Relaxed structures: ScCuO2

In ScCuO2, one Cu atom in 7 was replaced by As or Bi. All runs used one cell of 28 atoms, in which the atoms and the lattice relaxed.

As substituting for Cu in ScCuO2 (R-3m), 1 in 7, spin-polarized, relaxed in HSE06 (our DFT code):
{"group": "R-3", "cell": {"a": 8.49, "c": 17.335}, "sites": [["As", "3a", 0, 0, 0], ["Cu", "18f", 0.0648, 0.8018, 0.6656], ["O", "6c", 0, 0, 0.1173], ["O", "18f", 0.0504, 0.804, 0.772], ["O", "18f", 0.0536, 0.813, 0.5592], ["Sc", "3b", 0, 0, 0.5], ["Sc", "18f", 0.0478, 0.8085, 0.1726]]}

As substituting for Cu in ScCuO2 (R-3m), 1 in 7, spin-polarized, relaxed in PBEsol (our DFT code):
{"group": "R-3", "cell": {"a": 8.415, "c": 17.203}, "sites": [["As", "3a", 0, 0, 0], ["Cu", "18f", 0.04, 0.5815, 0.3317], ["O", "6c", 0, 0, 0.1191], ["O", "18f", 0.0518, 0.801, 0.7705], ["O", "18f", 0.0578, 0.8153, 0.5598], ["Sc", "3b", 0, 0, 0.5], ["Sc", "18f", 0.0482, 0.8089, 0.1756]]}

As substituting for Cu in ScCuO2 (R-3m), 1 in 7, spin-polarized, relaxed in r2SCAN (our DFT code):
{"group": "R-3", "cell": {"a": 8.455, "c": 17.323}, "sites": [["As", "3a", 0, 0, 0], ["Cu", "18f", 0.0497, 0.588, 0.3319], ["O", "6c", 0, 0, 0.1186], ["O", "18f", 0.0515, 0.802, 0.7708], ["O", "18f", 0.0565, 0.8144, 0.5597], ["Sc", "3b", 0, 0, 0.5], ["Sc", "18f", 0.0481, 0.809, 0.1746]]}

As substituting for Cu in ScCuO2 (R-3m), 1 in 7, spin-polarized, relaxed in BEEF-vdW (VASP):
{"group": "R-3", "cell": {"a": 8.575, "c": 17.633}, "sites": [["As", "3a", 0, 0, 0], ["Cu", "18f", 0.0654, 0.5987, 0.3322], ["O", "6c", 0, 0, 0.1178], ["O", "18f", 0.0506, 0.8035, 0.7719], ["O", "18f", 0.0541, 0.8133, 0.5591], ["Sc", "3b", 0, 0, 0.5], ["Sc", "18f", 0.0479, 0.8089, 0.1732]]}

Bi substituting for Cu in ScCuO2 (R-3m), 1 in 7, spin-polarized, relaxed in HSE06 (our DFT code):
{"group": "R-3", "cell": {"a": 8.506, "c": 17.582}, "sites": [["Bi", "3a", 0, 0, 0], ["Cu", "18f", 0.0635, 0.2605, 0.665], ["O", "6c", 0, 0, 0.1274], ["O", "18f", 0.0516, 0.2517, 0.7708], ["O", "18f", 0.0558, 0.2407, 0.5591], ["Sc", "3b", 0, 0, 0.5], ["Sc", "18f", 0.048, 0.24, 0.1763]]}

Bi substituting for Cu in ScCuO2 (R-3m), 1 in 7, spin-polarized, relaxed in PBEsol (our DFT code):
{"group": "R-3", "cell": {"a": 8.442, "c": 17.45}, "sites": [["Bi", "3a", 0, 0, 0], ["Cu", "18f", 0.0615, 0.4655, 0.3315], ["O", "6c", 0, 0, 0.1286], ["O", "18f", 0.0524, 0.2553, 0.77], ["O", "18f", 0.0595, 0.242, 0.5596], ["Sc", "3b", 0, 0, 0.5], ["Sc", "18f", 0.0484, 0.24, 0.179]]}

Bi substituting for Cu in ScCuO2 (R-3m), 1 in 7, spin-polarized, relaxed in r2SCAN (our DFT code):
{"group": "R-3", "cell": {"a": 8.485, "c": 17.558}, "sites": [["Bi", "3a", 0, 0, 0], ["Cu", "18f", 0.0667, 0.5991, 0.3316], ["O", "6c", 0, 0, 0.1281], ["O", "18f", 0.0522, 0.7983, 0.7701], ["O", "18f", 0.0581, 0.8165, 0.5596], ["Sc", "3b", 0, 0, 0.5], ["Sc", "18f", 0.0483, 0.8083, 0.1779]]}

Bi substituting for Cu in ScCuO2 (R-3m), 1 in 7, spin-polarized, relaxed in BEEF-vdW (VASP):
{"group": "R-3", "cell": {"a": 8.593, "c": 17.883}, "sites": [["Bi", "3a", 0, 0, 0], ["Cu", "18f", 0.0644, 0.2621, 0.665], ["O", "6c", 0, 0, 0.1273], ["O", "18f", 0.0516, 0.252, 0.7709], ["O", "18f", 0.0561, 0.2408, 0.559], ["Sc", "3b", 0, 0, 0.5], ["Sc", "18f", 0.0482, 0.2398, 0.1769]]}
